Relaxed structures: AlBO3

In AlBO3, one B atom in 8 was replaced by Si or Zn. All runs used one cell of 40 atoms, in which the atoms and the lattice relaxed.

Si substituting for B in AlBO3 (R-3c), 1 in 8, spin-polarized, relaxed in r2SCAN:
{"group": "R3", "cell": {"a": 9.015, "c": 13.826}, "sites": [["Al", "3a", 0, 0, 0.4984], ["Al", "3a", 0, 0, 0.9987], ["Al", "9b", 0.0015, 0.4984, 0.4978], ["Al", "9b", 0.1687, 0.3435, 0.3316], ["B", "3a", 0, 0, 0.7499], ["B", "9b", 0.0034, 0.502, 0.7496], ["B", "9b", 0.1641, 0.8296, 0.5819], ["O", "9b", 0.0009, 0.8477, 0.7489], ["O", "9b", 0.0051, 0.1751, 0.2449], ["O", "9b", 0.011, 0.6765, 0.583], ["O", "9b", 0.0115, 0.8342, 0.0818], ["O", "9b", 0.013, 0.3334, 0.0809], ["O", "9b", 0.0185, 0.1793, 0.5823], ["O", "9b", 0.1609, 0.6795, 0.0851], ["O", "9b", 0.1705, 0.4875, 0.581], ["Si", "3a", 0, 0, 0.2807]]}

Zn substituting for B in AlBO3 (R-3c), 1 in 8, spin-polarized, relaxed in r2SCAN:
{"group": "R32", "cell": {"a": 9.057, "c": 13.752}, "sites": [["Al", "6c", 0, 0, 0.2482], ["Al", "18f", 0.0076, 0.5, 0.2501], ["B", "3b", 0, 0, 0.5], ["B", "9d", 0, 0.5055, 0], ["B", "9e", 0, 0.498, 0.5], ["O", "9d", 0, 0.1955, 0], ["O", "9d", 0, 0.6578, 0], ["O", "9e", 0, 0.3445, 0.5], ["O", "9e", 0, 0.8476, 0.5], ["O", "18f", 0.0152, 0.8351, 0.8361], ["O", "18f", 0.022, 0.1784, 0.3332], ["Zn", "3a", 0, 0, 0]]}
